Crystal record: ZrSi2O (Cmmm)

This crystal was modelled from ZrSn2O (Cmmm; itself made from ZrTi2O by substitution) by replacing Sn by Si.

How was it computed?
PBEsol: plane-wave DFT (VASP), gave the structure

Computing times, on virtual CPUs of a shared server
Method | k-points | One run
PBEsol (VASP) | 9×9×5 | 2.3 min on 1 CPU
LAK (VASP) | 9×9×5 | 7.1 min on 1 CPU
One run is the wall time to compute the 8-atom cell from scratch, at fixed geometry with those k-points, plus any analysis of its bands, orbitals and charges, which differs between methods.

A machine-learned potential finds that this structure, once disturbed, distorts and gains at least 364 meV per atom. The density of states is a broadened average over interpolated bands, and can be 20% or more from the value at the Fermi level itself.

Where are the atoms?
The crystal is orthorhombic (Cmmm). Its primitive cell in POSCAR format:
ZrSi2O
1.0
2.59 -3.3283 0
2.59 3.3283 0
0 0 6.7582
O Zr Si
2 2 4
Direct
0.5 0 0
0 0.5 0
0 0 0
0 0 0.5
0.6689 0.3311 0.2947
0.6689 0.3311 0.7053
0.3311 0.6689 0.7053
0.3311 0.6689 0.2947

What does the calculation predict?
Property | PBEsol
Formation energy (eV/atom) | −0.874
Volume per atom (Å³) | 14.56
Density of states at E_F (states/eV per atom) | 0.33

It has no band gap in PBEsol, and the states at the Fermi level are mainly Zr d and Si p. The machine-learned potential SevenNet-l3i5 has no result, as it relaxes the parent to another structure.